Relaxed structures: ScBiSb2Se6

Sheets with different numbers of (100) layers were taken from layered ScBiSb2Se6, stacked as in the bulk. Indices refer to the conventional cell of the ordered crystal (Cm). Each sheet stands free in vacuum, and its atoms and in-plane lattice relaxed.

ScBiSb2Se6 (Cm), relaxed in rVV10 (our DFT code):
{"group": "Cm", "cell": {"a": 19.272, "b": 4.075, "c": 7.166, "beta": 96.63}, "sites": [["Bi", "2a", 0.3952, 0, 0.799], ["Sb", "2a", 0.0958, 0.5, 0.2047], ["Sb", "2a", 0.1032, 0, 0.7014], ["Sc", "2a", 0.4062, 0.5, 0.2964], ["Se", "2a", 0.1799, 0, 0.398], ["Se", "2a", 0.1808, 0.5, 0.8912], ["Se", "2a", 0.3212, 0.5, 0.581], ["Se", "2a", 0.3278, 0, 0.131], ["Se", "2a", 0.4927, 0, 0.4777], ["Se", "2a", 0.497, 0.5, 0.0196]]}

ScBiSb2Se6 (Cm), relaxed in r2SCAN+D3(BJ) (our DFT code):
{"group": "Cm", "cell": {"a": 19.345, "b": 3.989, "c": 7.051, "beta": 96.45}, "sites": [["Bi", "2a", 0.3973, 0, 0.8002], ["Sb", "2a", 0.0921, 0.5, 0.2065], ["Sb", "2a", 0.1024, 0, 0.7014], ["Sc", "2a", 0.4081, 0.5, 0.2962], ["Se", "2a", 0.1752, 0, 0.3981], ["Se", "2a", 0.1772, 0.5, 0.8886], ["Se", "2a", 0.3252, 0.5, 0.5844], ["Se", "2a", 0.3308, 0, 0.1276], ["Se", "2a", 0.4939, 0, 0.4763], ["Se", "2a", 0.4979, 0.5, 0.0205]]}

ScBiSb2Se6 (Cm), relaxed in LDA (CP2K):
{"group": "Cm", "cell": {"a": 18.645, "b": 3.96, "c": 6.949, "beta": 96.68}, "sites": [["Bi", "2a", 0.3955, 0, 0.7991], ["Sb", "2a", 0.0974, 0.5, 0.2026], ["Sb", "2a", 0.1012, 0, 0.7007], ["Sc", "2a", 0.406, 0.5, 0.2976], ["Se", "2a", 0.1819, 0.5, 0.8924], ["Se", "2a", 0.1824, 0, 0.3972], ["Se", "2a", 0.3188, 0.5, 0.5802], ["Se", "2a", 0.3263, 0, 0.1321], ["Se", "2a", 0.4933, 0, 0.4797], ["Se", "2a", 0.4974, 0.5, 0.0184]]}

A sheet of ScBiSb2Se6 (Cm), 1 layer, relaxed in HSE06+D3 (VASP):
10
Lattice="3.9744 0 0 0 7.0591 0 0 0 19.884" pbc="T T F"
Se 0 2.553 6.555
Se 1.987 5.807 6.674
Bi 1.987 1.185 7.917
Sc 0 4.781 8.167
Se 1.987 3.692 9.828
Se 0 6.902 9.904
Sb 1.987 5.774 11.653
Sb 0 2.329 11.917
Se 1.987 1.195 13.337
Se 0 4.607 13.275

A sheet of ScBiSb2Se6 (Cm), 1 layer, relaxed in rVV10 (our DFT code):
10
Lattice="4.0601 0 0 0 7.1409 0 0 0 19.884" pbc="T T F"
Se 0 2.603 6.477
Se 2.03 5.814 6.638
Bi 2.03 1.204 7.873
Sc 0 4.816 8.126
Se 2.03 3.705 9.813
Se 0 6.996 9.887
Sb 2.03 5.889 11.743
Sb 0 2.37 11.901
Se 2.03 1.19 13.39
Se 0 4.686 13.378

A sheet of ScBiSb2Se6 (Cm), 1 layer, relaxed in r2SCAN+D3(BJ) (our DFT code):
10
Lattice="3.9856 0 0 0 7.052 0 0 0 19.884" pbc="T T F"
Se 0 2.551 6.542
Se 1.993 5.784 6.676
Bi 1.993 1.187 7.917
Sc 0 4.765 8.154
Se 1.993 3.678 9.824
Se 0 6.9 9.897
Sb 1.993 5.791 11.676
Sb 0 2.333 11.9
Se 1.993 1.184 13.341
Se 0 4.613 13.299

A sheet of ScBiSb2Se6 (Cm), 1 layer, relaxed in LDA (CP2K):
10
Lattice="3.947 0 0 0 6.9239 0 0 0 19.884" pbc="T T F"
Se 0 2.526 6.564
Se 1.973 5.621 6.723
Bi 1.973 1.163 7.946
Sc 0 4.662 8.186
Se 1.973 3.579 9.829
Se 0 6.798 9.896
Sb 1.973 5.728 11.714
Sb 0 2.297 11.786
Se 1.973 1.15 13.286
Se 0 4.558 13.295

A sheet of ScBiSb2Se6 (Cm), 2 layers, relaxed in HSE06+D3 (VASP):
20
Lattice="3.9754 0 0 0 7.0661 0 0 0 29.455" pbc="T T F"
Se 0 2.557 6.444
Se 1.988 5.817 6.562
Bi 1.988 1.19 7.806
Sc 0 4.789 8.053
Se 1.988 3.699 9.713
Se 0 6.91 9.793
Sb 1.988 5.782 11.537
Sb 0 2.331 11.796
Se 1.988 1.193 13.212
Se 0 4.614 13.155
Se 1.988 3.654 16.252
Se 0 6.909 16.359
Bi 0 2.283 17.608
Sc 1.988 5.884 17.852
Se 0 4.794 19.512
Se 1.988 0.936 19.588
Sb 0 6.868 21.335
Sb 1.988 3.423 21.603
Se 0 2.295 23.025
Se 1.988 5.704 22.956

A sheet of ScBiSb2Se6 (Cm), 2 layers, relaxed in rVV10 (our DFT code):
20
Lattice="4.0667 0 0 0 7.1564 0 0 0 29.455" pbc="T T F"
Se 0 2.61 6.451
Se 2.033 5.831 6.616
Bi 2.033 1.212 7.844
Sc 0 4.827 8.097
Se 2.033 3.714 9.782
Se 0 7.014 9.856
Sb 2.033 5.91 11.701
Sb 0 2.373 11.873
Se 0 4.707 13.34
Se 2.033 1.183 13.359
Se 2.033 3.715 16.091
Se 0 6.942 16.233
Bi 0 2.318 17.491
Sc 2.033 5.939 17.729
Se 0 4.83 19.407
Se 2.033 0.96 19.49
Sb 0 7.005 21.344
Sb 2.033 3.481 21.501
Se 0 2.304 22.983
Se 2.033 5.801 22.975

A sheet of ScBiSb2Se6 (Cm), 2 layers, relaxed in r2SCAN+D3(BJ) (our DFT code):
20
Lattice="3.9878 0 0 0 7.0552 0 0 0 29.455" pbc="T T F"
Se 0 2.555 6.499
Se 1.994 5.79 6.636
Bi 1.994 1.193 7.874
Sc 0 4.769 8.11
Se 1.994 3.682 9.779
Se 0 6.908 9.853
Sb 1.994 5.802 11.628
Sb 0 2.337 11.852
Se 0 4.626 13.249
Se 1.994 1.178 13.289
Se 1.994 3.646 16.172
Se 0 6.877 16.29
Bi 0 2.279 17.542
Sc 1.994 5.86 17.77
Se 0 4.774 19.437
Se 1.994 0.939 19.512
Sb 0 6.883 21.293
Sb 1.994 3.425 21.512
Se 1.994 5.706 22.912
Se 0 2.277 22.952

A sheet of ScBiSb2Se6 (Cm), 2 layers, relaxed in LDA (CP2K):
20
Lattice="3.9534 0 0 0 6.9384 0 0 0 29.455" pbc="T T F"
Se 0 2.53 6.69
Se 1.977 5.634 6.856
Bi 1.977 1.169 8.07
Sc 0 4.668 8.312
Se 1.977 3.584 9.951
Se 0 6.812 10.021
Sb 1.977 5.747 11.829
Sb 0 2.299 11.918
Se 1.977 1.139 13.414
Se 0 4.575 13.424
Se 1.977 3.604 16.005
Se 0 6.719 16.16
Bi 0 2.249 17.409
Sc 1.977 5.751 17.631
Se 1.977 0.945 19.346
Se 0 4.672 19.268
Sb 1.977 3.377 21.233
Sb 0 6.812 21.161
Se 0 2.231 22.725
Se 1.977 5.639 22.739
